Relaxed structures: BeZn3O4

The amount of Cu in BeZn3O4 was varied, by putting it in place of one Zn atom (site 2 of 3) in cells of 32 and 16 atoms. In each cell the atoms and the lattice relaxed.

Cu substituting for Zn (site 2 of 3) in BeZn3O4 (Cm), 8.33% Cu, spin-polarized, relaxed in PBE (VASP):
32
Lattice="0 -6.2187 0 2.5891 3.1094 -4.7856 9.0719 -3.1094 4.8345" pbc="T T T"
Be 2.219 -1.557 -4.045
Be 2.219 1.557 -4.045
O 3.681 -1.558 -3.256
O 3.681 1.558 -3.256
Cu 4.02 -3.109 -2.05
Zn 3.931 0 -2.047
Zn 0.894 -3.109 -1.594
Zn 6.66 -4.66 -1.528
Zn 6.66 -1.559 -1.528
O 5.585 0 -0.876
O 5.613 -3.109 -0.822
O 2.625 -3.109 -0.678
O 2.567 0 -0.67
O 8.389 -4.661 -0.621
O 8.389 -1.558 -0.621
Zn 8.623 -6.219 0.524
Zn 2.812 -4.669 0.484
Zn 8.618 -3.109 0.534
Zn 2.812 -1.549 0.484
Be 5.449 -6.219 0.805
Be 5.46 -3.109 0.825
O 10.478 -6.219 1.266
O 4.634 -4.67 1.292
O 10.477 -3.109 1.276
O 4.634 -1.549 1.292
O 6.917 -6.219 1.583
O 6.922 -3.109 1.611
Zn 7.176 -7.764 2.797
Zn 7.176 -4.674 2.797
Zn 9.919 -3.109 3.243
O 8.861 -7.763 3.906
O 8.861 -4.675 3.906

Cu substituting for Zn (site 2 of 3) in BeZn3O4 (Cm), 16.7% Cu, spin-polarized, relaxed in PBE (VASP):
16
Lattice="-3.2556 1.5398 -4.8445 -5.8171 -1.5557 -0.0556 0.0098 6.1862 0.0021" pbc="T T T"
Zn -6.28 1.527 -4.389
Zn -6.268 4.629 -4.397
Be -3.626 3.085 -4.061
Be -3.634 6.187 -4.081
O -4.449 1.536 -3.6
O -4.446 4.639 -3.59
O -7.986 4.626 -3.355
O -7.982 1.526 -3.331
Cu -1.806 1.522 -2.08
Zn -1.892 4.636 -2.077
Zn -4.945 1.54 -1.626
Zn -4.985 4.64 -1.625
O -6.052 3.081 -0.971
O -6.028 0.01 -0.919
O -3.206 1.536 -0.72
O -3.262 4.634 -0.708
